Li2VFeGa (Cmce)

The starting structure is that of V2GaSn2 (Cmce), with the V on one of its sites replaced by Fe, and Sn replaced by Li.

VASP relaxed the atoms and the lattice in PBE, with PBE PAW potentials (Li_sv, V_pv, Fe_pv, Ga_d), a 520 eV cutoff, Gaussian smearing of 0.1 eV and 5×5×4 k-points along the computed cell's own vectors. The spins are collinear and spin–orbit coupling is left out, so no moment has an orbital part. An atom's moment is the part within a sphere round it, so the atoms' moments needn't add up to the cell's. In a test, such moments on V to Ni lay typically 0.2 to 0.4 μB from measured ordered moments. In a test, a search of spin orders like the one below ended with antiparallel spins for three in four known antiferromagnets, and with parallel ones for seven in eight ferromagnets.

Computing times, on virtual CPUs of a shared Intel Xeon server
Method | k-points | Work | Runs | Total CPU time
PBE (VASP) | 5×5×4 | 1 cell of 20 atoms, relaxed | 9 | 13 h
A total includes any relaxation, mostly from another method's geometry, and further runs for band edges, spin states, other properties or references, whose cells and meshes can differ.

The PBE formation energy is against the pure elements, each relaxed by the same method, and has no fitted corrections. In a test on known compounds, such values lay typically 0.05 eV per atom from measured enthalpies, and over 0.18 in one case of ten.

The crystal is orthorhombic (Cmce). Its 20-atom cell in JSON:
{"lattice_angstrom": [[2.6613, -9.0235, 0.0], [2.6613, 9.0235, 0.0], [0.0, 0.0, 6.7117]], "species": ["Li", "Li", "Li", "Li", "Li", "Li", "Li", "Li", "V", "V", "V", "V", "Fe", "Fe", "Fe", "Fe", "Ga", "Ga", "Ga", "Ga"], "fractional": [[0.7373, 0.2627, 0.4169], [0.3745, 0.6255, 0.9043], [0.2627, 0.7373, 0.5831], [0.2373, 0.7627, 0.0831], [0.7627, 0.2373, 0.9169], [0.8745, 0.1255, 0.5957], [0.6255, 0.3745, 0.0957], [0.1255, 0.8745, 0.4043], [0.5815, 0.4185, 0.5146], [0.4185, 0.5815, 0.4854], [0.0815, 0.9185, 0.9854], [0.9185, 0.0815, 0.0146], [0.8897, 0.6103, 0.75], [0.3897, 0.1103, 0.75], [0.6103, 0.8897, 0.25], [0.1103, 0.3897, 0.25], [0.747, 0.753, 0.75], [0.753, 0.747, 0.25], [0.253, 0.247, 0.25], [0.247, 0.253, 0.75]]}

Spin moments in μB, in the same order of atoms:
PBE: 0.00 0.01 0.00 0.00 0.00 0.01 −0.01 −0.01 −1.36 1.36 −1.36 1.36 2.00 2.00 −2.00 −2.00 −0.01 0.01 0.01 −0.01

Property | Method and value
Net spin moment of the 20-atom cell | PBE gives 0.00 μB
Formation energy | PBE gives 0.172 eV/atom
Volume | PBE gives 16.12 Å³ per atom

In PBE the state given has antiparallel spins that cancel, and no gap or one of under 0.1 eV. Its spins started with sizes of 2.5 μB on V and 3 μB on Fe. The crystal was first relaxed from a start with parallel spins, and two other patterns of signs were then tried at that geometry. The lower lay 9 meV per atom of Fe or V below the first state, so it was relaxed in its turn and is the one given. The first had antiparallel spins that don't cancel, with a net moment of 3.02 μB for this cell. So small a difference leaves the true order open. The relaxation kept the symmetry of the atoms and their starting spins. Any distortions of under 0.02 Å were then averaged out.

As the formation energy is positive, the crystal is unstable against its elements in this method.